Hf7Ta (Im-3m)

Hf7Ta was derived from Np (Im-3m) by replacing Np by Ta, then replacing 87.5% of the Ta by Hf in an ordered pattern.

Method
Structure relaxed by r2SCAN in our DFT code. Also run on that structure: RPA@r2SCAN (VASP). Relaxed separately: the hybrid HSE06 (our DFT code) and PBEsol (our DFT code).

Computing times, on virtual CPUs of a shared AMD EPYC server
Method | k-points | One run
r2SCAN (our DFT code) | 8×8×8 | 80 s on 1 CPU
PBEsol (our DFT code) | 8×8×8 | 44 s on 1 CPU
HSE06 (our DFT code) | 7×7×7 | 90 s on 16 CPUs
HISS (our DFT code) | 7×7×7 | 74 s on 16 CPUs
RPA@r2SCAN (VASP) | n/a | not given
One run is the wall time to compute the 8-atom cell from scratch, at fixed geometry with those k-points, plus any analysis of its bands, orbitals and charges, which differs between methods. The RPA's time for a cell covers about twenty starts of its program, on the primitive cell and several k-meshes, which count as one run.

A machine-learned potential finds that this structure, once disturbed, distorts and gains at least 125 meV per atom. The RPA's numerical error is about 5 meV per atom in a crystal with a clear gap and 15 in one without, or at times three times that, so it doesn't resolve smaller differences. HSE06 tends to make a metal's bands too wide and its moments too large, so a GGA is often nearer to measurement. The density of states is a broadened average over interpolated bands, and can be 20% or more from the value at the Fermi level itself.

Structure
The crystal is cubic (Im-3m). Its primitive cell in extended XYZ format, in Å:
8
Lattice="-3.5031 3.5031 3.5031 3.5031 -3.5031 3.5031 3.5031 3.5031 -3.5031" pbc="T T T"
Hf 0 0 0
Hf 1.752 1.752 -1.752
Hf 1.752 -1.752 1.752
Hf 3.503 0 0
Hf -1.752 1.752 1.752
Hf 0 3.503 0
Hf 1.752 1.752 1.752
Ta 0 0 3.503

Properties
Formation energy (eV/atom): r2SCAN gives 0.219, HSE06 gives 0.297, PBEsol gives 0.178, RPA@r2SCAN gives 0.221
Volume per atom (Å³): r2SCAN gives 21.50, HSE06 gives 21.92, PBEsol gives 20.68
Density of states within 0.4 eV of E_F (states/eV per atom): r2SCAN gives 1.74, HSE06 gives 1.52, PBEsol gives 1.72

It has no band gap in r2SCAN, and the states at the Fermi level are mainly Hf d. It has none in HSE06 or HISS either.

Stability
At 0 K, r2SCAN finds it unstable against strain. In r2SCAN it is unstable against its elements.